Relaxed structures: Hg2ZnO3

In Hg2ZnO3, every Zn atom was replaced by Mg or Cd. Each began in the structure of Hg2ZnO3, and the atoms and the lattice relaxed within its symmetry.

Hg2ZnO3 (Cmc21), relaxed in PBEsol (VASP):
{"group": "Cmc2_1", "cell": {"a": 10.602, "b": 6.26, "c": 5.563}, "sites": [["Hg", "8b", 0.1604, 0.1666, 0.4975], ["O", "4a", 0, 0.3737, 0.3637], ["O", "8b", 0.1507, 0.183, 0.9171], ["Zn", "4a", 0, 0.3431, 0.0109]]}

Hg2ZnO3 (Cmc21), relaxed in r2SCAN (VASP):
{"group": "Cmc2_1", "cell": {"a": 10.681, "b": 6.274, "c": 5.563}, "sites": [["Hg", "8b", 0.1611, 0.1676, 0.495], ["O", "4a", 0, 0.3738, 0.3645], ["O", "8b", 0.15, 0.1834, 0.919], ["Zn", "4a", 0, 0.3433, 0.0112]]}

Hg2ZnO3 (Cmc21), relaxed in rMS-RPBEl (VASP):
{"group": "Cmc2_1", "cell": {"a": 10.72, "b": 6.34, "c": 5.69}, "sites": [["Hg", "8b", 0.1614, 0.1613, 0.4965], ["O", "4a", 0, 0.3701, 0.3659], ["O", "8b", 0.1503, 0.1865, 0.9145], ["Zn", "4a", 0, 0.3479, 0.0158]]}

Hg2MgO3 (Cmc21), relaxed in PBEsol (VASP):
{"group": "Cmc2_1", "cell": {"a": 10.633, "b": 6.219, "c": 5.597}, "sites": [["Hg", "8b", 0.1606, 0.173, 0.4977], ["Mg", "4a", 0, 0.3374, 0.0152], ["O", "4a", 0, 0.3772, 0.3643], ["O", "8b", 0.1514, 0.1781, 0.9145]]}

Hg2MgO3 (Cmc21), relaxed in rMS-RPBEl (VASP):
{"group": "Cmc2_1", "cell": {"a": 10.766, "b": 6.283, "c": 5.713}, "sites": [["Hg", "8b", 0.1608, 0.1719, 0.4981], ["Mg", "4a", 0, 0.3384, 0.0166], ["O", "4a", 0, 0.3767, 0.3634], ["O", "8b", 0.1511, 0.1794, 0.9138]]}

Hg2CdO3 (Cmc21), relaxed in r2SCAN (VASP):
{"group": "Cmc2_1", "cell": {"a": 11.184, "b": 6.584, "c": 5.627}, "sites": [["Cd", "4a", 0, 0.3347, 0.0043], ["Hg", "8b", 0.1663, 0.1637, 0.4876], ["O", "4a", 0, 0.3445, 0.4027], ["O", "8b", 0.163, 0.1684, 0.9108]]}

Hg2CdO3 (Cmc21), relaxed in rMS-RPBEl (VASP):
{"group": "Cmc2_1", "cell": {"a": 11.262, "b": 6.534, "c": 5.878}, "sites": [["Cd", "4a", 0, 0.3332, 0.0124], ["Hg", "8b", 0.1667, 0.1664, 0.4972], ["O", "4a", 0, 0.3433, 0.3947], ["O", "8b", 0.1627, 0.1694, 0.9011]]}

Hg2CdO3 (Cmc21), held on the lattice of Hg2ZnO3, relaxed in PBEsol (VASP):
{"group": "Cmc2_1", "cell": {"a": 10.603, "b": 6.259, "c": 5.562}, "sites": [["Cd", "4a", 0, 0.3964, 0.027], ["Hg", "8b", 0.1617, 0.077, 0.5243], ["O", "4a", 0, 0.284, 0.3888], ["O", "8b", 0.1667, 0.2425, 0.8698]]}

Hg2CdO3 (Cmc21), held on the lattice of Hg2ZnO3, relaxed in r2SCAN (VASP):
{"group": "Cmc2_1", "cell": {"a": 10.682, "b": 6.275, "c": 5.563}, "sites": [["Cd", "4a", 0, 0.3995, 0.0262], ["Hg", "8b", 0.1621, 0.075, 0.5263], ["O", "4a", 0, 0.2812, 0.3865], ["O", "8b", 0.1661, 0.2438, 0.8692]]}

Hg2CdO3 (Cmc21), held on the lattice of Hg2ZnO3, relaxed in rMS-RPBEl (VASP):
{"group": "Cmc2_1", "cell": {"a": 10.741, "b": 6.327, "c": 5.69}, "sites": [["Cd", "4a", 0, 0.3951, 0.0254], ["Hg", "8b", 0.1602, 0.0746, 0.53], ["O", "4a", 0, 0.2876, 0.3843], ["O", "8b", 0.1668, 0.2364, 0.867]]}
